Relaxed structures: PtSeTe

Films of PtSeTe with (11-20) faces were cut to different thicknesses. Each has the bulk's composition, and bare surfaces. The in-plane lattice was held at the bulk's, and all atoms relaxed.

PtSeTe (P-3m1), relaxed in PBE (Quantum ESPRESSO):
{"group": "P-3m1", "cell": {"a": 3.955, "c": 10.368}, "sites": [["Pt", "1a", 0, 0, 0], ["Pt", "1b", 0, 0, 0.5], ["Se", "2d", "1/3", "2/3", 0.6169], ["Te", "2d", "1/3", "2/3", 0.1391]]}

The (11-20) surface of PtSeTe (P-3m1), 3.9 Å film, relaxed in PBE (Quantum ESPRESSO):
12
Lattice="10.366 0 0 0 6.8509 0 0 0 14.9599" pbc="T T F"
Te 8.878 1.996 6.289
Te 1.488 4.855 6.289
Pt 0 0 6.937
Se 3.546 1.757 7.023
Se 6.82 5.094 7.023
Pt 5.183 0 7.305
Pt 5.183 3.425 7.655
Se 6.82 1.669 7.937
Se 3.546 5.182 7.937
Pt 0 3.425 8.023
Te 1.488 1.43 8.671
Te 8.878 5.421 8.671

The (11-20) surface of PtSeTe (P-3m1), 5.9 Å film, relaxed in PBE (Quantum ESPRESSO):
18
Lattice="10.366 0 0 0 6.8509 0 0 0 16.9199" pbc="T T F"
Te 8.912 1.256 6.538
Te 1.454 5.594 6.538
Se 3.919 1.338 6.694
Pt 0 3.425 6.674
Se 6.447 5.513 6.694
Pt 5.183 3.425 6.826
Pt 0 0 8.46
Pt 5.183 0 8.46
Se 6.663 2.105 8.46
Te 1.638 2.175 8.46
Se 3.703 4.746 8.46
Te 8.728 4.676 8.46
Pt 5.183 3.425 10.094
Se 3.919 1.338 10.226
Pt 0 3.425 10.246
Se 6.447 5.513 10.226
Te 8.912 1.256 10.382
Te 1.454 5.594 10.382

The (11-20) surface of PtSeTe (P-3m1), 7.8 Å film, relaxed in PBE (Quantum ESPRESSO):
24
Lattice="10.366 0 0 0 6.8509 0 0 0 18.8798" pbc="T T F"
Te 9.333 1.044 6.147
Te 1.033 5.807 6.147
Pt 0 3.425 6.559
Se 4.021 1.302 6.681
Se 6.345 5.548 6.681
Pt 5.183 3.425 6.911
Pt 0 0 8.472
Pt 5.183 0 8.534
Te 1.491 2.239 8.462
Te 8.875 4.612 8.462
Se 6.525 2.146 8.564
Se 3.841 4.705 8.564
Se 3.841 1.279 10.316
Pt 5.183 3.425 10.346
Se 6.525 5.571 10.316
Te 8.875 1.186 10.418
Pt 0 3.425 10.407
Te 1.491 5.664 10.418
Pt 5.183 0 11.969
Se 6.345 2.123 12.199
Se 4.021 4.728 12.199
Pt 0 0 12.321
Te 1.033 2.382 12.733
Te 9.333 4.469 12.733
